Crystal record: AsTaCl8 (P2)

AsTaCl8 was modelled from SbTaCl8 (P2; itself made from HfCl4 by substitution) by replacing Sb by As.

Method
VASP relaxed the cell in PBE+D3(BJ), with PBE PAW potentials (Cl, As, Ta_pv), a 450 eV cutoff, Gaussian smearing of 0.02 eV. That geometry also served for the hybrid HSE06@PBE (GPAW). A copy was also relaxed with the machine-learned potential PET-OMat-S+D3(BJ).

Computing times, on virtual CPUs of a shared server
Method | k-points | One run
PBE+D3(BJ) (VASP) | 4×4×5 | not given
r2SCAN (GPAW) | 4×4×5 | 7.5 min on 4 CPUs
HSE06@PBE (GPAW) | 3×2×3 | 2.6 min on 2 CPUs
PET-OMat-S+D3(BJ) | n/a | under 1 s on 1 CPU
One run is the wall time to compute the 10-atom cell from scratch, at fixed geometry with those k-points, plus any analysis of its bands, orbitals and charges, which differs between methods.

In PBE+D3(BJ), the conduction edge lies off the points of symmetry and was only roughly located, which at times puts the electron mass 10% or more off. In PBE+D3(BJ), the valence edge lies off the points of symmetry and was only roughly located, which at times puts the hole mass 10% or more off.

Structure
The crystal is monoclinic (P2). Its primitive cell in fractional coordinates:
a, b, c = 6.347, 7.338, 6.2 Å; α, β, γ = 90°, 108.84°, 90°
Cl 0.2196 0.6283 0.2603
Cl 0.7804 0.6283 0.7397
Cl 0.7677 0.8574 0.2631
Cl 0.2323 0.8574 0.7369
Cl 0.7101 0.1303 0.747
Cl 0.2899 0.1303 0.253
Cl 0.7733 0.3959 0.2751
Cl 0.2267 0.3959 0.7249
As 0.5 0.3244 0.5
Ta 0 0.6518 0.5

Stability
At 0 K, PBE+D3(BJ) finds it unstable, with imaginary vibration at the zone centre (down to 33i cm⁻¹).

Properties
Property | Method and value
Band gap (eV) | PBE+D3(BJ) gives 2.27, HSE06@PBE gives 3.39
Formation energy (eV/atom) | PBE+D3(BJ) gives −1.180, PET-OMat-S+D3(BJ) gives −1.375
Volume per atom (Å³) | PBE+D3(BJ) gives 27.33, PET-OMat-S+D3(BJ) gives 27.42
Harmonic-mean electron mass (m_e) | PBE+D3(BJ) gives 1.962
Harmonic-mean hole mass (m_e) | PBE+D3(BJ) gives 2.10

In PBE+D3(BJ) the gap is nearly direct; the valence edge is mainly Cl p; the conduction edge is mainly Ta d.